Relaxed structures: La3YLu2O9

Biaxial strain was applied to La3YLu2O9 in the (10-10) plane. Positive strain is tensile. Indices refer to the conventional cell of the ordered crystal (P3m1). The atoms and the rest of the lattice relaxed, so that the only stress is the imposed one.

La3YLu2O9 (P3m1), relaxed in r2SCAN (VASP):
{"group": "P3m1", "cell": {"a": 3.779, "c": 17.827}, "sites": [["La", "1b", "1/3", "2/3", 0.3994], ["La", "1b", "1/3", "2/3", 0.7597], ["La", "1c", "2/3", "1/3", 0.5823], ["Lu", "1c", "2/3", "1/3", 0.2356], ["Lu", "1c", "2/3", "1/3", 0.927], ["O", "1a", 0, 0, 0.0065], ["O", "1a", 0, 0, 0.317], ["O", "1a", 0, 0, 0.6757], ["O", "1b", "1/3", "2/3", 0.2096], ["O", "1b", "1/3", "2/3", 0.5448], ["O", "1b", "1/3", "2/3", 0.9014], ["O", "1c", "2/3", "1/3", 0.1139], ["O", "1c", "2/3", "1/3", 0.4436], ["O", "1c", "2/3", "1/3", 0.8036], ["Y", "1b", "1/3", "2/3", 0.0799]]}

La3YLu2O9 (P3m1), -1% biaxial strain in the (10-10) plane, relaxed in r2SCAN (VASP):
{"group": "Cm", "cell": {"a": 6.645, "b": 3.741, "c": 17.639, "beta": 90.78}, "sites": [["La", "2a", 0.1638, 0.5, 0.4176], ["La", "2a", 0.3339, 0, 0.2402], ["La", "2a", 0.3395, 0, 0.6008], ["Lu", "2a", 0.1575, 0.5, 0.0724], ["Lu", "2a", 0.1618, 0.5, 0.7644], ["O", "2a", 0.0014, 0, 0.9935], ["O", "2a", 0.0088, 0, 0.6831], ["O", "2a", 0.1614, 0.5, 0.1965], ["O", "2a", 0.1658, 0.5, 0.8869], ["O", "2a", 0.1679, 0.5, 0.5568], ["O", "2a", 0.3301, 0, 0.0978], ["O", "2a", 0.3349, 0, 0.7902], ["O", "2a", 0.3361, 0, 0.4551], ["O", "2a", 0.5, 0.5, 0.3242], ["Y", "2a", 0.337, 0, 0.9205]]}

La3YLu2O9 (P3m1), -1% biaxial strain in the (10-10) plane, relaxed in PBEsol (VASP):
{"group": "Cm", "cell": {"a": 6.605, "b": 3.722, "c": 17.429, "beta": 90.73}, "sites": [["La", "2a", 0.1638, 0.5, 0.4176], ["La", "2a", 0.334, 0, 0.241], ["La", "2a", 0.3389, 0, 0.6006], ["Lu", "2a", 0.1587, 0.5, 0.0728], ["Lu", "2a", 0.1621, 0.5, 0.7637], ["O", "2a", 0.0001, 0, 0.3244], ["O", "2a", 0.0011, 0, 0.9934], ["O", "2a", 0.0079, 0, 0.6822], ["O", "2a", 0.1618, 0.5, 0.1972], ["O", "2a", 0.1658, 0.5, 0.8868], ["O", "2a", 0.1675, 0.5, 0.5563], ["O", "2a", 0.3307, 0, 0.0982], ["O", "2a", 0.3348, 0, 0.7896], ["O", "2a", 0.3359, 0, 0.4554], ["Y", "2a", 0.337, 0, 0.9205]]}

La3YLu2O9 (P3m1), -2% biaxial strain in the (10-10) plane, relaxed in r2SCAN (VASP):
{"group": "Cm", "cell": {"a": 6.746, "b": 3.703, "c": 17.462, "beta": 91.48}, "sites": [["La", "2a", 0.1607, 0.5, 0.4174], ["La", "2a", 0.3353, 0, 0.2403], ["La", "2a", 0.3444, 0, 0.6006], ["Lu", "2a", 0.1506, 0.5, 0.0723], ["Lu", "2a", 0.1569, 0.5, 0.7643], ["O", "2a", 0.0001, 0, 0.3242], ["O", "2a", 0.0023, 0, 0.9936], ["O", "2a", 0.0162, 0, 0.6829], ["O", "2a", 0.1574, 0.5, 0.197], ["O", "2a", 0.1649, 0.5, 0.8877], ["O", "2a", 0.1683, 0.5, 0.5569], ["O", "2a", 0.3282, 0, 0.0974], ["O", "2a", 0.336, 0, 0.7898], ["O", "2a", 0.3383, 0, 0.4548], ["Y", "2a", 0.3403, 0, 0.9208]]}

La3YLu2O9 (P3m1), -2% biaxial strain in the (10-10) plane, relaxed in PBEsol (VASP):
{"group": "Cm", "cell": {"a": 6.702, "b": 3.685, "c": 17.253, "beta": 91.38}, "sites": [["La", "2a", 0.1609, 0.5, 0.4174], ["La", "2a", 0.3351, 0, 0.241], ["La", "2a", 0.3437, 0, 0.6007], ["Lu", "2a", 0.1518, 0.5, 0.0724], ["Lu", "2a", 0.1578, 0.5, 0.7636], ["O", "2a", 0.0001, 0, 0.3245], ["O", "2a", 0.0018, 0, 0.9935], ["O", "2a", 0.0151, 0, 0.6822], ["O", "2a", 0.1577, 0.5, 0.1976], ["O", "2a", 0.165, 0.5, 0.8876], ["O", "2a", 0.1679, 0.5, 0.5566], ["O", "2a", 0.3286, 0, 0.0977], ["O", "2a", 0.3361, 0, 0.7892], ["O", "2a", 0.3381, 0, 0.4552], ["Y", "2a", 0.3402, 0, 0.9208]]}

La3YLu2O9 (P3m1), -3% biaxial strain in the (10-10) plane, relaxed in r2SCAN (VASP):
{"group": "Cm", "cell": {"a": 6.848, "b": 3.666, "c": 17.285, "beta": 92.11}, "sites": [["La", "2a", 0.1574, 0.5, 0.4172], ["La", "2a", 0.3376, 0, 0.2401], ["La", "2a", 0.3481, 0, 0.6006], ["Lu", "2a", 0.146, 0.5, 0.0719], ["Lu", "2a", 0.1519, 0.5, 0.7643], ["O", "2a", 0.0004, 0, 0.3242], ["O", "2a", 0.0027, 0, 0.9938], ["O", "2a", 0.022, 0, 0.6829], ["O", "2a", 0.1548, 0.5, 0.1973], ["O", "2a", 0.164, 0.5, 0.8886], ["O", "2a", 0.168, 0.5, 0.5572], ["O", "2a", 0.3275, 0, 0.0966], ["O", "2a", 0.3366, 0, 0.7895], ["O", "2a", 0.3398, 0, 0.4546], ["Y", "2a", 0.3432, 0, 0.9212]]}

La3YLu2O9 (P3m1), -3% biaxial strain in the (10-10) plane, relaxed in PBEsol (VASP):
{"group": "Cm", "cell": {"a": 6.803, "b": 3.647, "c": 17.078, "beta": 91.97}, "sites": [["La", "2a", 0.1579, 0.5, 0.4173], ["La", "2a", 0.3367, 0, 0.2408], ["La", "2a", 0.3476, 0, 0.6007], ["Lu", "2a", 0.1464, 0.5, 0.072], ["Lu", "2a", 0.1539, 0.5, 0.7636], ["O", "2a", 0, 0, 0.3245], ["O", "2a", 0.0021, 0, 0.9937], ["O", "2a", 0.0212, 0, 0.6822], ["O", "2a", 0.1544, 0.5, 0.1979], ["O", "2a", 0.1643, 0.5, 0.8885], ["O", "2a", 0.1678, 0.5, 0.557], ["O", "2a", 0.3274, 0, 0.0969], ["O", "2a", 0.3374, 0, 0.7888], ["O", "2a", 0.3397, 0, 0.4549], ["Y", "2a", 0.3432, 0, 0.9211]]}

La3YLu2O9 (P3m1), -3% biaxial strain in the (10-10) plane, other dimensions held, relaxed in r2SCAN (VASP):
{"group": "Cm", "cell": {"a": 6.545, "b": 3.666, "c": 17.284, "beta": 90.0}, "sites": [["La", "2a", 0.1658, 0.5, 0.4166], ["La", "2a", 0.3312, 0, 0.2412], ["La", "2a", 0.34, 0, 0.6013], ["Lu", "2a", 0.157, 0.5, 0.0714], ["Lu", "2a", 0.165, 0.5, 0.7625], ["O", "2a", 0.0088, 0, 0.6836], ["O", "2a", 0.1588, 0.5, 0.1968], ["O", "2a", 0.1658, 0.5, 0.8869], ["O", "2a", 0.1683, 0.5, 0.5564], ["O", "2a", 0.329, 0, 0.098], ["O", "2a", 0.337, 0, 0.7893], ["O", "2a", 0.338, 0, 0.4561], ["O", "2a", 0.4989, 0.5, 0.3251], ["O", "2a", 0.4998, 0.5, 0.9939], ["Y", "2a", 0.3368, 0, 0.9208]]}

La3YLu2O9 (P3m1), -3% biaxial strain in the (10-10) plane, other dimensions held, relaxed in PBEsol (VASP):
{"group": "Cm", "cell": {"a": 6.512, "b": 3.647, "c": 17.078, "beta": 90.0}, "sites": [["La", "2a", 0.1654, 0.5, 0.4165], ["La", "2a", 0.3314, 0, 0.2417], ["La", "2a", 0.3394, 0, 0.6014], ["Lu", "2a", 0.1583, 0.5, 0.0713], ["Lu", "2a", 0.165, 0.5, 0.7624], ["O", "2a", 0.0081, 0, 0.683], ["O", "2a", 0.1592, 0.5, 0.1971], ["O", "2a", 0.1658, 0.5, 0.8873], ["O", "2a", 0.1677, 0.5, 0.556], ["O", "2a", 0.3298, 0, 0.0979], ["O", "2a", 0.3369, 0, 0.789], ["O", "2a", 0.3375, 0, 0.4563], ["O", "2a", 0.4988, 0.5, 0.325], ["O", "2a", 0.4999, 0.5, 0.9938], ["Y", "2a", 0.3369, 0, 0.9212]]}
